Tetragonal SmLa2O4Cl from first principles

This crystal was modelled from SmBi2O4Cl (P4/mmm) by replacing Bi by La.

Method
The geometry is from PBEsol (420 eV cutoff) under symmetry constraints. Values from the hybrid HSE06 and the machine-learned potential SevenNet-l3i5 follow a separate relaxation.

Computing times, on virtual CPUs of a shared AMD EPYC server
Method | k-points | One run
PBEsol | 9×9×4 | 75 s on 1 CPU
r2SCAN | 9×9×4 | 46 s on 2 CPUs
HSE06 | 7×7×3 | 2.6 min on 6 CPUs
SevenNet-l3i5 | n/a | under 1 s on 1 CPU
One run is the wall time to compute the 8-atom cell from scratch, at fixed geometry with those k-points, plus any analysis of its bands, orbitals and charges, which differs between methods.

A machine-learned potential finds that this structure, once disturbed, distorts and gains at least 16 meV per atom. PBEsol: Without U the 4f levels lie too near the Fermi level. HSE06: An open 4f shell can settle in one of several states, which need not be the lowest. HSE06 tends to make a metal's bands too wide and its moments too large, so a GGA is often nearer to measurement. The density of states is a broadened average over interpolated bands, and can be 20% or more from the value at the Fermi level itself. Bulk SmLa2O4Cl was computed with parallel spins. At its relaxed geometry under PBEsol, the lower of two antiparallel starts ends within 15 meV per magnetic atom, so the true order is left open.

Structure
data_SmLa2O4Cl
_symmetry_space_group_name_H-M 'P4/mmm'
_symmetry_Int_Tables_number 123
_cell_length_a 3.986
_cell_length_b 3.986
_cell_length_c 9.128
_cell_angle_alpha 90
_cell_angle_beta 90
_cell_angle_gamma 90
loop_
_atom_site_label
_atom_site_fract_x
_atom_site_fract_y
_atom_site_fract_z
O1 0 0.5 0.1537
Cl1 0 0 0.5
Sm1 0 0 0
La1 0.5 0.5 0.2701

Properties
Formation energy (eV/atom): PBEsol gives −3.200, SevenNet-l3i5 gives −3.284
Spin moment per atom (μB): PBEsol gives 0.62, HSE06 gives 0.62
Volume per atom (Å³): PBEsol gives 18.13, HSE06 gives 18.87, SevenNet-l3i5 gives 19.39
Density of states at E_F (states/eV per atom): PBEsol gives 0.75, HSE06 gives 0.34
Highest phonon at Γ (cm⁻¹): SevenNet-l3i5 gives 520

It has no band gap in PBEsol, and the states at the Fermi level are mainly Sm f. It has none in HSE06 either.

Stability
At 0 K, r2SCAN in a DFT program finds almost no stiffness against one strain.